Computed properties of MgZrIrRh (P-42m)

MgZrIrRh was modelled from MgZrRuRh (F-43m) by rearranging the Mg and Zr atoms into a pattern of space group P-42m, then replacing Ru by Ir.

Our DFT code relaxed the cell in r2SCAN, with our DFT code's soft PAW datasets, plane waves to 500 eV, Gaussian smearing of 0.1 eV. A copy was also relaxed with the hybrid HSE06 (our DFT code), PBEsol (our DFT code) and the hybrid HSEsol+SOC (our DFT code).

Computing times, on virtual CPUs of a shared AMD EPYC server
Method | k-points | One run
r2SCAN (our DFT code) | 5×5×5 | 1.9 min on 1 CPU
PBEsol (our DFT code) | 5×5×5 | 61 s on 1 CPU
MS-PBEl (VASP) | 5×5×5 | not given
r2SCAN+rVV10 (our DFT code) | 5×5×5 | 54 s on 1 CPU
HSE06 (our DFT code) | 5×5×5 | 68 s on 8 CPUs
HSEsol+SOC (our DFT code) | 5×5×5 | 6.6 min on 16 CPUs
One run is the wall time to compute the 16-atom cell from scratch, at fixed geometry with those k-points, plus any analysis of its bands, orbitals and charges, which differs between methods.

r2SCAN: This metal's shear constants change too much with the k-mesh or smearing to give. HSE06 tends to make a metal's bands too wide and its moments too large, so a GGA is often nearer to measurement. HSEsol+SOC tends to make a metal's bands too wide and its moments too large, so a GGA is often nearer to measurement. HSEsol is HSE06's screened hybrid on PBEsol in place of PBE. The density of states is a broadened average over interpolated bands, and can be 20% or more from the value at the Fermi level itself.

Property | r2SCAN | HSE06 | PBEsol | HSEsol+SOC
Formation energy (eV/atom) | −0.820 | −0.935 | −0.722 | n/a
Volume per atom (Å³) | 16.24 | 16.08 | 15.98 | 15.74
Bulk modulus (GPa) | 172 | n/a | 174 | n/a
Density of states within 0.4 eV of E_F (states/eV per atom) | 0.30 | 0.23 | 0.32 | 0.22
Highest phonon at Γ (cm⁻¹) | n/a | n/a | 343 | n/a

It has no band gap in r2SCAN. It has none in HSE06 or HSEsol+SOC either.

At 0 K, PBEsol finds no imaginary vibration at the zone centre.

data_MgZrIrRh
_symmetry_space_group_name_H-M 'P-42m'
_symmetry_Int_Tables_number 111
_cell_length_a 6.441
_cell_length_b 6.441
_cell_length_c 6.263
_cell_angle_alpha 90
_cell_angle_beta 90
_cell_angle_gamma 90
loop_
_atom_site_label
_atom_site_fract_x
_atom_site_fract_y
_atom_site_fract_z
Mg1 0 0 0
Mg2 0 0.5 0.5
Zr1 0.5 0.5 0
Mg3 0.5 0.5 0.5
Zr2 0 0.5 0
Zr3 0 0 0.5
Ir1 0.2528 0.2528 0.2494
Rh1 0.2514 0.2514 0.7466